HfTaMo2O8 (C2/m)

This crystal was modelled from HfTaNb2O8 (C2/m; itself made from NbO2 by substitution) by replacing Nb by Mo.

How was it computed?
The geometry is from r2SCAN (VASP, 520 eV cutoff) under symmetry constraints. Values from PBEsol (VASP) and the machine-learned potential PET-OMat-S follow a separate relaxation.

Computing times, on virtual CPUs of a shared Intel Xeon server
Method | k-points | One run
r2SCAN (VASP) | 6×6×6 | not given
r2SCAN (GPAW) | 6×6×6 | 9.5 min on 8 CPUs
PBEsol (VASP) | 6×6×6 | not given
MS-PBEl (VASP) | 6×6×6 | not given
PET-OMat-S | n/a | under 1 s on 1 CPU
PBEsol+DMFT (w2dynamics) | 8×6×6 | not given
One run is the wall time to compute the 12-atom cell from scratch, at fixed geometry with those k-points, plus any analysis of its bands, orbitals and charges, which differs between methods. DMFT's k-points and times are for primitive cells, which can have fewer atoms, and one run covers its bands and all the iterations of its loop.

A machine-learned potential finds that this structure, once disturbed, distorts and gains at least 10 meV per atom. r2SCAN often misses the gap of magnetic compounds like this one. The density of states is a broadened average over interpolated bands, and can be 20% or more from the value at the Fermi level itself. The spins were started parallel, and another order may lie lower.

Where are the atoms?
The crystal is monoclinic (C2/m). Its primitive cell in extended XYZ format, in Å:
12
Lattice="4.7406 -3.1838 -0.0161 4.7406 3.1838 -0.0161 -0.0158 0 4.7389" pbc="T T T"
O 3.295 0 3.335
O 3.83 -1.532 0.899
O 1.436 0 1.475
O 5.635 1.532 3.807
O 8.029 0 3.232
O 3.83 1.532 0.899
O 6.17 0 1.372
O 5.635 -1.532 3.807
Mo 2.362 -1.592 2.361
Mo 2.362 1.592 2.361
Hf 0 0 0
Ta 4.741 0 -0.016

What does the calculation predict?
Property | Method and value
Formation energy (eV/atom) | r2SCAN gives −2.743, PBEsol gives −2.487
Spin moment per atom (μB) | r2SCAN gives 0.42, PBEsol gives 0.42
Volume per atom (Å³) | r2SCAN gives 11.92, PBEsol gives 11.75, PET-OMat-S gives 12.39
Density of states within 0.4 eV of E_F (states/eV per atom) | r2SCAN gives 0.23, PBEsol gives 0.36

It has no band gap in r2SCAN, and the states at the Fermi level are mainly Mo d. Dynamical mean-field theory (PBEsol+DMFT in w2dynamics; U = 3.7 eV and J = 0.53 eV on Mo d; a static U of 8 eV on O p) describes the paramagnet at 600 K. Such results depend on U and J, and some true Mott insulators stay metals. The paramagnet is a metal whose carriers scatter strongly off the large moments of Mo, so no mass enhancement is given. It has unscreened d moments of up to 2.2 μB.

What is known of its stability?
At 0 K, PET-OMat-S finds it unstable, with imaginary vibration at the zone centre (down to 942i cm⁻¹).